Relaxed structures: Pt2SeTe3

In Pt2SeTe3, every Pt atom was replaced by Sn or Hf. Each began in the structure of Pt2SeTe3, and the atoms and the lattice relaxed within its symmetry.

Pt2SeTe3 (Pm), relaxed in r2SCAN (VASP):
{"group": "Pm", "cell": {"a": 5.531, "b": 3.974, "c": 6.869, "beta": 90.37}, "sites": [["Pt", "1a", 0.006, 0, 0.0043], ["Pt", "1b", 0.0012, 0.5, 0.4962], ["Se", "1a", 0.7792, 0, 0.3301], ["Te", "1a", 0.243, 0, 0.6669], ["Te", "1b", 0.2633, 0.5, 0.1686], ["Te", "1b", 0.7509, 0.5, 0.8346]]}

Pt2SeTe3 (Pm), relaxed in PW91 (SIESTA):
{"group": "Pm", "cell": {"a": 5.411, "b": 4.034, "c": 6.974, "beta": 90.39}, "sites": [["Pt", "1a", 0.006, 0, 0.0049], ["Pt", "1b", 0.9997, 0.5, 0.4956], ["Se", "1a", 0.7674, 0, 0.3299], ["Te", "1a", 0.2541, 0, 0.6668], ["Te", "1b", 0.2765, 0.5, 0.1688], ["Te", "1b", 0.7399, 0.5, 0.8346]]}

Sn2SeTe3 (Pm), relaxed in r2SCAN (VASP):
{"group": "Pm", "cell": {"a": 6.38, "b": 4.189, "c": 7.439, "beta": 102.18}, "sites": [["Se", "1a", 0.7717, 0, 0.3152], ["Sn", "1a", 0.9741, 0, 0.0254], ["Sn", "1b", 0.024, 0.5, 0.4786], ["Te", "1a", 0.3344, 0, 0.7162], ["Te", "1b", 0.2709, 0.5, 0.1856], ["Te", "1b", 0.6686, 0.5, 0.7796]]}

Sn2SeTe3 (Pm), relaxed in PBEsol (VASP):
{"group": "Pm", "cell": {"a": 6.055, "b": 4.189, "c": 7.215, "beta": 101.16}, "sites": [["Se", "1a", 0.7492, 0, 0.3127], ["Sn", "1a", 0.9927, 0, 0.0198], ["Sn", "1b", 0.0073, 0.5, 0.4813], ["Te", "1a", 0.3218, 0, 0.7105], ["Te", "1b", 0.2961, 0.5, 0.1914], ["Te", "1b", 0.6765, 0.5, 0.7849]]}

Sn2SeTe3 (Pm), relaxed in PW91 (SIESTA):
{"group": "Pm", "cell": {"a": 6.211, "b": 4.269, "c": 7.618, "beta": 100.3}, "sites": [["Se", "1a", 0.7567, 0, 0.317], ["Sn", "1a", 0.9847, 0, 0.0247], ["Sn", "1b", 0.0162, 0.5, 0.4774], ["Te", "1a", 0.3249, 0, 0.7137], ["Te", "1b", 0.2866, 0.5, 0.1847], ["Te", "1b", 0.6745, 0.5, 0.7831]]}

Hf2SeTe3 (Pm), relaxed in PBEsol (VASP):
{"group": "Pm", "cell": {"a": 6.608, "b": 3.825, "c": 6.633, "beta": 90.23}, "sites": [["Hf", "1a", 0.0002, 0, 0.0057], ["Hf", "1b", 0.9951, 0.5, 0.4942], ["Se", "1a", 0.77, 0, 0.3322], ["Te", "1a", 0.2703, 0, 0.6679], ["Te", "1b", 0.278, 0.5, 0.1683], ["Te", "1b", 0.73, 0.5, 0.8323]]}

Hf2SeTe3 (Pm), relaxed in PW91 (SIESTA):
{"group": "Pm", "cell": {"a": 6.827, "b": 3.944, "c": 7.001, "beta": 90.12}, "sites": [["Hf", "1a", 0.9951, 0, 0.0002], ["Hf", "1b", 0.505, 0.5, 0.9961], ["Se", "1a", 0.6658, 0, 0.7864], ["Te", "1a", 0.3331, 0, 0.2548], ["Te", "1b", 0.1663, 0.5, 0.7459], ["Te", "1b", 0.8341, 0.5, 0.2603]]}

Sn2SeTe3 (Pm), held on the lattice of Pt2SeTe3, relaxed in r2SCAN (VASP):
{"group": "Pm", "cell": {"a": 5.523, "b": 3.973, "c": 6.872, "beta": 90.38}, "sites": [["Se", "1a", 0.7226, 0, 0.3258], ["Sn", "1a", 0.0182, 0, 0.0044], ["Sn", "1b", 0.982, 0.5, 0.4946], ["Te", "1a", 0.3111, 0, 0.6569], ["Te", "1b", 0.3206, 0.5, 0.1809], ["Te", "1b", 0.689, 0.5, 0.838]]}

Sn2SeTe3 (Pm), held on the lattice of Pt2SeTe3, relaxed in PBEsol (VASP) (doubtful: it relaxed to a cell whose proportions differ from the given one's by over 8%):
{"group": "Pm", "cell": {"a": 5.076, "b": 3.982, "c": 6.873, "beta": 90.44}, "sites": [["Se", "1a", 0.7086, 0, 0.3261], ["Sn", "1a", 0.0208, 0, 0.005], ["Sn", "1b", 0.9778, 0.5, 0.4942], ["Te", "1a", 0.3186, 0, 0.6539], ["Te", "1b", 0.3355, 0.5, 0.1822], ["Te", "1b", 0.6824, 0.5, 0.8392]]}

Sn2SeTe3 (Pm), held on the lattice of Pt2SeTe3, relaxed in PW91 (SIESTA):
{"group": "Pm", "cell": {"a": 5.424, "b": 4.03, "c": 6.978, "beta": 90.15}, "sites": [["Se", "1a", 0.7134, 0, 0.3267], ["Sn", "1a", 0.019, 0, 0.0045], ["Sn", "1b", 0.9824, 0.5, 0.4949], ["Te", "1a", 0.3152, 0, 0.6562], ["Te", "1b", 0.3271, 0.5, 0.1801], ["Te", "1b", 0.6865, 0.5, 0.8383]]}
